Computed properties of Cs2PdS2 (Immm)

This crystal was modelled from K2PdSe2 (Immm) by replacing K by Cs, then replacing Se by S.

How was it computed?
VASP relaxed the cell in r2SCAN, with PBE PAW potentials (S, Pd, Cs_sv), a 520 eV cutoff, Gaussian smearing of 0.02 eV. That geometry also served for the hybrid HSE06 (VASP). A copy was also relaxed with PBEsol (VASP).

Computing times, on virtual CPUs of a shared Intel Xeon server
Method | k-points | One run
r2SCAN (VASP) | 8×8×8 | 4.5 min on 2 CPUs
PBEsol (VASP) | 8×8×8 | 2.7 min on 1 CPU
LAK (VASP) | 8×8×8 | 8.3 min on 2 CPUs
HLE17 (VASP) | 8×8×8 | 31 min on 1 CPU
CAM-B3LYP (VASP) | 4×4×4 | 4.9 min on 16 CPUs
HSE06 (VASP) | 4×4×4 | 4 min on 16 CPUs
One run is the wall time to compute the 5-atom cell from scratch, at fixed geometry with those k-points, plus any analysis of its bands, orbitals and charges, which differs between methods.

The formation energy's elemental references include the S8 molecule.

Where are the atoms?
The crystal is orthorhombic (Immm). Its primitive cell in POSCAR format:
Cs2PdS2
1.0
-1.8587 3.7829 5.2305
1.8587 -3.7829 5.2305
1.8587 3.7829 -5.2305
Cs S Pd
2 2 1
Direct
0.3101 0.3101 0
0.6899 0.6899 0
0.2011 0 0.2011
0.7989 0 0.7989
0 0.5 0.5

What does the calculation predict?
Property | r2SCAN | HSE06 | PBEsol
Band gap (eV) | 1.28 | 2.23 | 0.99
Formation energy (eV/atom) | −1.064 | n/a | −0.941
Volume per atom (Å³) | 29.42 | n/a | 28.01
Harmonic-mean hole mass (m_e) | 1.25 | n/a | 1.08

In r2SCAN the gap is indirect; the valence edge is mainly Pd d and S p; the conduction edge is mainly Pd d and S p. CAM-B3LYP typically makes a semiconductor's gap 2.5 eV too wide. The hybrid CAM-B3LYP in the program VASP disagrees on the band gap, giving 5.38 eV.

What is known of its stability?
At 0 K, the machine-learned potential SevenNet-l3i5+D3(BJ) finds no imaginary vibration in a supercell of 40 atoms.